Crystal record: Zr2Pt2S2Te3Se3 (Cm)

Zr2Pt2S2Te3Se3 was built from ZrPtSSe3 (Pm; itself made from PtSe2 by substitution) by replacing 50% of the Se by Te in an ordered pattern.

The geometry is from r2SCAN+D3(BJ) (our DFT code, 500 eV cutoff) under symmetry constraints. Single-point runs followed with the hybrid HSE06+D3(BJ) (our DFT code) and PBEsol (VASP). Values from rVV10 (our DFT code) follow a separate relaxation.

Computing times, on virtual CPUs of a shared AMD EPYC server
Method | k-points | One run
r2SCAN+D3(BJ) (our DFT code) | 6×6×6 | 2.4 min on 2 CPUs
r2SCAN+D3(BJ) (GPAW) | 6×6×6 | not given
rVV10 (our DFT code) | 6×6×6 | 2.1 min on 2 CPUs
PBEsol (VASP) | 6×6×6 | not given
MS-PBEl (VASP) | 6×6×6 | not given
r2SCAN (our DFT code) | 6×6×6 | 92 s on 2 CPUs
HSE06+D3(BJ) (our DFT code) | 6×6×6 | 1.7 min on 12 CPUs
HISS (our DFT code) | 3×3×3 | 1.7 min on 2 CPUs
One run is the wall time to compute the 12-atom cell from scratch, at fixed geometry with those k-points, plus any analysis of its bands, orbitals and charges, which differs between methods.

The formation energy's elemental references include the S8 molecule. HSE06+D3(BJ) tends to make a metal's bands too wide and its moments too large, so a GGA is often nearer to measurement. The density of states is a broadened average over interpolated bands, and can be 20% or more from the value at the Fermi level itself.

The crystal is monoclinic (Cm). Its primitive cell in extended XYZ format, in Å:
12
Lattice="-6.1262 -3.7305 0.049 6.1262 -3.7305 -0.049 -0.0555 3.7305 6.2729" pbc="T T T"
S 1.444 -0.046 4.088
S 1.444 -3.685 4.088
Se -1.213 -3.718 2.24
Se -1.213 -0.012 2.24
Se -1.838 1.865 5.2
Te 1.645 -5.596 1.147
Te 1.75 -1.865 1.038
Te -2.208 -1.865 5.338
Zr -0.147 -3.744 5.924
Zr -0.147 0.013 5.924
Pt 0.066 1.865 3.313
Pt 0.027 -1.865 3.371

Its r2SCAN+D3(BJ) energy of mixing from ZrPtSSe3 and ZrPtSTe3 in the Pm structure is +23 meV/atom.

Formation energy (eV/atom): r2SCAN+D3(BJ) gives −0.849, rVV10 gives −0.717
Volume per atom (Å³): r2SCAN+D3(BJ) gives 23.89, rVV10 gives 24.90
Density of states within 0.4 eV of E_F (states/eV per atom): r2SCAN+D3(BJ) gives 0.20, HSE06+D3(BJ) gives 0.13, rVV10 gives 0.26, PBEsol gives 0.25

It has no band gap in r2SCAN+D3(BJ). It has none in HSE06+D3(BJ) either.